Relaxed structures: Ag3AsS4

In Ag3AsS4, one As atom in 4 was replaced by Si, Ge or Bi. All runs used one cell of 32 atoms, in which the atoms and the lattice relaxed.

Si substituting for As in Ag3AsS4 (P-43m), 1 in 4, relaxed in r2SCAN (VASP):
{"group": "I-43m", "cell": {"a": 11.283}, "sites": [["Ag", "24g", 0.0003, 0.2467, 0.2467], ["As", "6b", 0, 0, 0.5], ["S", "8c", 0.1092, 0.1092, 0.1092], ["S", "24g", 0.111, 0.3865, 0.3865], ["Si", "2a", 0, 0, 0]]}

Si substituting for As in Ag3AsS4 (P-43m), 1 in 4, relaxed in PBE (VASP):
{"group": "I-43m", "cell": {"a": 11.38}, "sites": [["Ag", "24g", 0.0008, 0.2463, 0.7537], ["As", "6b", 0, 0, 0.5], ["S", "8c", 0.1094, 0.1094, 0.1094], ["S", "24g", 0.1115, 0.3854, 0.3854], ["Si", "2a", 0, 0, 0]]}

Ge substituting for As in Ag3AsS4 (P-43m), 1 in 4, relaxed in r2SCAN (VASP):
{"group": "I-43m", "cell": {"a": 11.314}, "sites": [["Ag", "24g", 0.0004, 0.2484, 0.2484], ["As", "6b", 0, 0, 0.5], ["Ge", "2a", 0, 0, 0], ["S", "8c", 0.1139, 0.1139, 0.1139], ["S", "24g", 0.1111, 0.387, 0.387]]}

Ge substituting for As in Ag3AsS4 (P-43m), 1 in 4, relaxed in PBE (VASP):
{"group": "I-43m", "cell": {"a": 11.415}, "sites": [["Ag", "24g", 0.0003, 0.2483, 0.2483], ["As", "6b", 0, 0, 0.5], ["Ge", "2a", 0, 0, 0], ["S", "8c", 0.1144, 0.1144, 0.1144], ["S", "24g", 0.112, 0.386, 0.386]]}

Bi substituting for As in Ag3AsS4 (P-43m), 1 in 4, relaxed in r2SCAN (VASP):
{"group": "I-43m", "cell": {"a": 11.427}, "sites": [["Ag", "24g", 0.0029, 0.2549, 0.2549], ["As", "6b", 0, 0, 0.5], ["Bi", "2a", 0, 0, 0], ["S", "8c", 0.1298, 0.1298, 0.1298], ["S", "24g", 0.1108, 0.1108, 0.6136]]}

Bi substituting for As in Ag3AsS4 (P-43m), 1 in 4, relaxed in PBE (VASP):
{"group": "I-43m", "cell": {"a": 11.529}, "sites": [["Ag", "24g", 0.0028, 0.254, 0.254], ["As", "6b", 0, 0, 0.5], ["Bi", "2a", 0, 0, 0], ["S", "8c", 0.1317, 0.1317, 0.1317], ["S", "24g", 0.1123, 0.1123, 0.6142]]}
